Relaxed structures: MnVO4

One point defect at a time was put into MnVO4: O vacancy (next to 2 Mn and 1 V); Mn vacancy. The perfect cell has 24 atoms. Its lattice was held, and the atoms relaxed.

A neutral O vacancy (next to 2 Mn and 1 V) in MnVO4 (Pmn21), 24-atom cell, spin-polarized, relaxed in PBE:
23
Lattice="-2.8648 0 -4.7692 2.8648 0 -4.7692 0 -9.3388 0" pbc="T T T"
Mn 0 -5.748 -9.314
O 0 -9.096 -8.849
O 0 -4.516 -7.747
V 0 -0.94 -7.578
Mn -1.469 -3.703 -6.947
Mn 1.469 -3.703 -6.947
O -1.376 -0.243 -6.391
O 1.376 -0.243 -6.391
O 0 -7.185 -5.866
O -1.432 -4.786 -5.401
O 1.432 -4.786 -5.401
V -1.352 -8.229 -5.061
V 1.352 -8.229 -5.061
Mn 0 -5.712 -4.582
O 0 -9.154 -4.007
O -1.418 -6.719 -3.805
O 1.418 -6.719 -3.805
O -1.544 -2.116 -3.276
O 1.544 -2.116 -3.276
O 0 -4.535 -3.138
V 0 -1.048 -2.557
O 0 -2.663 -1.416
O 0 -7.228 -1.002

A neutral Mn vacancy in MnVO4 (Pmn21), 24-atom cell, spin-polarized, relaxed in PBE:
23
Lattice="-2.8648 0 -4.7692 2.8648 0 -4.7692 0 -9.3388 0" pbc="T T T"
O 0 -9.143 -8.754
O 0 -4.451 -7.817
V 0 -0.922 -7.203
Mn -1.369 -3.695 -6.948
Mn 1.369 -3.695 -6.948
O -1.38 -0.274 -6.477
O 1.38 -0.274 -6.477
O 0 -2.573 -6.237
O 0 -7.296 -5.729
O -1.347 -4.8 -5.516
O 1.347 -4.8 -5.516
V -1.462 -8.016 -4.783
V 1.462 -8.016 -4.783
Mn 0 -5.525 -4.629
O 0 -9.161 -4.024
O -1.359 -6.816 -3.679
O 1.359 -6.816 -3.679
O -1.416 -2.093 -3.518
O 1.416 -2.093 -3.518
O 0 -4.512 -3.082
V 0 -1.346 -2.875
O 0 -2.56 -1.488
O 0 -7.481 -0.989
